Relaxed structures: Zr2IrNi3Si4

One point defect at a time was put into Zr2IrNi3Si4: Ir vacancy; H interstitial. The perfect cell has 40 atoms. Its lattice was held, and the atoms relaxed.

A neutral Ir vacancy in Zr2IrNi3Si4 (P-4m2), 40-atom cell, relaxed in r2SCAN:
{"group": "I-4m2", "cell": {"a": 7.69, "c": 18.868}, "sites": [["Ir", "2b", 0, 0, 0.5], ["Ir", "4f", 0, 0.5, 0.0003], ["Ni", "8g", 0.249, 0.249, 0.5], ["Ni", "8i", 0, 0.2486, 0.6883], ["Ni", "8i", 0, 0.251, 0.186], ["Si", "2c", 0, 0.5, 0.25], ["Si", "2d", 0, 0.5, 0.75], ["Si", "4e", 0, 0, 0.2497], ["Si", "8h", 0.2482, 0.2518, 0.25], ["Si", "8i", 0, 0.2286, 0.0649], ["Si", "8i", 0, 0.2489, 0.5713], ["Zr", "8i", 0, 0.2481, 0.8713], ["Zr", "8i", 0, 0.255, 0.3733]]}

A neutral Ir vacancy in Zr2IrNi3Si4 (P-4m2), 40-atom cell, relaxed in PBEsol:
{"group": "I-4m2", "cell": {"a": 7.665, "c": 18.804}, "sites": [["Ir", "2b", 0, 0, 0.5], ["Ir", "4f", 0, 0.5, 0.0009], ["Ni", "8g", 0.2482, 0.2482, 0.5], ["Ni", "8i", 0, 0.2482, 0.6886], ["Ni", "8i", 0, 0.2512, 0.1847], ["Si", "2c", 0, 0.5, 0.25], ["Si", "2d", 0, 0.5, 0.75], ["Si", "4e", 0, 0, 0.249], ["Si", "8h", 0.2472, 0.2528, 0.25], ["Si", "8i", 0, 0.224, 0.0637], ["Si", "8i", 0, 0.2493, 0.5717], ["Zr", "8i", 0, 0.2493, 0.8712], ["Zr", "8i", 0, 0.2548, 0.3739]]}

A neutral H interstitial in Zr2IrNi3Si4 (P-4m2), 40-atom cell, relaxed in r2SCAN:
41
Lattice="0 7.6904 0 -7.6904 0 0 3.8452 -3.8452 9.4338" pbc="T T T"
Ir -5.775 1.967 0.001
Ir -1.939 1.973 0
Ni -3.863 3.892 0.01
Ni -0.013 3.892 0.001
Ir -5.775 5.818 0.001
Ir -1.939 5.811 0
Si -1.837 0.047 1.292
Si -5.784 0.047 1.362
Si -5.796 3.892 1.353
Si -1.933 3.892 1.358
H -3.161 0.047 2.434
Zr -3.883 2.003 2.448
Zr -3.883 5.781 2.448
Zr -0.014 1.974 2.459
Zr -0.014 5.81 2.459
Ni -1.964 0.047 3.534
Ni -5.792 0.047 3.568
Ni -5.794 3.892 3.562
Ni -1.946 3.892 3.559
Si -1.946 -1.874 4.716
Si 1.903 -1.877 4.727
Si -0.039 0.047 4.713
Si -1.946 1.968 4.716
Si 1.903 1.97 4.727
Si -3.868 3.892 4.72
Si -0.027 3.892 4.723
Si -3.893 0.047 4.777
Ni -3.861 -1.884 5.888
Ni -0.025 -1.869 5.875
Ni -3.861 1.978 5.888
Ni -0.025 1.963 5.875
Zr -1.938 0.047 7.008
Zr 1.905 0.047 6.987
Zr -1.947 3.892 6.977
Zr 1.907 3.892 6.976
Si -3.857 -1.868 8.081
Si -0.013 -1.868 8.075
Si -3.857 1.962 8.081
Si -0.013 1.962 8.075
Ni -3.824 -3.798 9.397
Ni -0.014 -3.798 9.409

A neutral H interstitial in Zr2IrNi3Si4 (P-4m2), 40-atom cell, relaxed in PBEsol:
41
Lattice="0 7.6652 0 -7.6652 0 0 3.8326 -3.8326 9.4018" pbc="T T T"
Ir -5.755 1.96 0.002
Ir -1.931 1.967 0
Ni -3.849 3.879 0.008
Ni -0.012 3.879 0.001
Ir -5.755 5.799 0.002
Ir -1.931 5.791 0
Si -1.83 0.047 1.293
Si -5.763 0.047 1.361
Si -5.777 3.879 1.351
Si -1.925 3.879 1.356
H -3.2 0.047 2.434
Zr -3.868 1.998 2.432
Zr -0.013 1.967 2.445
Zr -3.868 5.761 2.432
Zr -0.013 5.792 2.445
Ni -1.959 0.047 3.515
Ni -5.773 3.879 3.547
Ni -1.937 3.879 3.545
Ni -5.772 0.047 3.553
Si -1.939 -1.866 4.699
Si 1.898 -1.871 4.71
Si -0.039 0.047 4.695
Si -1.939 1.959 4.699
Si 1.898 1.964 4.71
Si -3.854 3.879 4.704
Si -0.024 3.879 4.707
Si -3.876 0.047 4.76
Ni -3.848 -1.879 5.871
Ni -0.024 -1.863 5.856
Ni -3.848 1.972 5.871
Ni -0.024 1.956 5.856
Zr -1.931 0.047 6.988
Zr 1.9 0.047 6.969
Zr -1.939 3.879 6.959
Zr 1.902 3.879 6.958
Si -0.012 -1.863 8.045
Si -0.012 1.957 8.045
Si -3.843 -1.862 8.052
Si -3.843 1.955 8.052
Ni -3.81 -3.786 9.364
Ni -0.011 -3.786 9.38
